Relaxed structures: BaPt2Ga2

In BaPt2Ga2, one Ba atom in 5 was replaced by K, Sr or La. All runs used one cell of 25 atoms, in which the atoms and the lattice relaxed.

BaPt2Ga2 (I4/mmm), relaxed in PBEsol:
{"group": "I4/mmm", "cell": {"a": 4.365, "c": 10.892}, "sites": [["Ba", "2a", 0, 0, 0], ["Ga", "4d", 0, 0.5, 0.25], ["Pt", "4e", 0, 0, 0.3712]]}

K substituting for Ba in BaPt2Ga2 (I4/mmm), 1 in 5, relaxed in r2SCAN:
{"group": "I4/m", "cell": {"a": 9.833, "c": 10.942}, "sites": [["Ba", "8h", 0.1024, 0.3009, 0.5], ["Ga", "4d", 0, 0.5, 0.25], ["Ga", "16i", 0.0981, 0.8018, 0.2476], ["K", "2a", 0, 0, 0], ["Pt", "4e", 0, 0, 0.3694], ["Pt", "16i", 0.102, 0.3011, 0.1314]]}

K substituting for Ba in BaPt2Ga2 (I4/mmm), 1 in 5, relaxed in PBEsol:
{"group": "I4/m", "cell": {"a": 9.744, "c": 10.843}, "sites": [["Ba", "8h", 0.102, 0.3006, 0.5], ["Ga", "4d", 0, 0.5, 0.25], ["Ga", "16i", 0.0983, 0.8016, 0.2475], ["K", "2a", 0, 0, 0], ["Pt", "4e", 0, 0, 0.3721], ["Pt", "16i", 0.1019, 0.3013, 0.1284]]}

Sr substituting for Ba in BaPt2Ga2 (I4/mmm), 1 in 5, relaxed in r2SCAN:
{"group": "I4/m", "cell": {"a": 9.799, "c": 10.997}, "sites": [["Ba", "8h", 0.1007, 0.3006, 0.5], ["Ga", "4d", 0, 0.5, 0.25], ["Ga", "16i", 0.099, 0.8004, 0.2492], ["Pt", "4e", 0, 0, 0.3692], ["Pt", "16i", 0.1003, 0.2982, 0.1307], ["Sr", "2a", 0, 0, 0]]}

Sr substituting for Ba in BaPt2Ga2 (I4/mmm), 1 in 5, relaxed in PBEsol:
{"group": "I4/m", "cell": {"a": 9.713, "c": 10.884}, "sites": [["Ba", "8h", 0.1004, 0.3005, 0.5], ["Ga", "4d", 0, 0.5, 0.25], ["Ga", "16i", 0.0992, 0.8001, 0.2494], ["Pt", "4e", 0, 0, 0.3719], ["Pt", "16i", 0.1002, 0.2981, 0.1277], ["Sr", "2a", 0, 0, 0]]}

La substituting for Ba in BaPt2Ga2 (I4/mmm), 1 in 5, relaxed in r2SCAN:
{"group": "I4/m", "cell": {"a": 9.777, "c": 11.007}, "sites": [["Ba", "8h", 0.0991, 0.3004, 0.5], ["Ga", "4d", 0, 0.5, 0.25], ["Ga", "16i", 0.0996, 0.7996, 0.2501], ["La", "2a", 0, 0, 0], ["Pt", "4e", 0, 0, 0.3692], ["Pt", "16i", 0.099, 0.2956, 0.1297]]}

La substituting for Ba in BaPt2Ga2 (I4/mmm), 1 in 5, relaxed in PBEsol:
{"group": "I4/m", "cell": {"a": 9.703, "c": 10.869}, "sites": [["Ba", "8h", 0.0989, 0.3005, 0.5], ["Ga", "4d", 0, 0.5, 0.25], ["Ga", "16i", 0.0998, 0.7993, 0.2505], ["La", "2a", 0, 0, 0], ["Pt", "4e", 0, 0, 0.372], ["Pt", "16i", 0.0989, 0.2954, 0.1269]]}
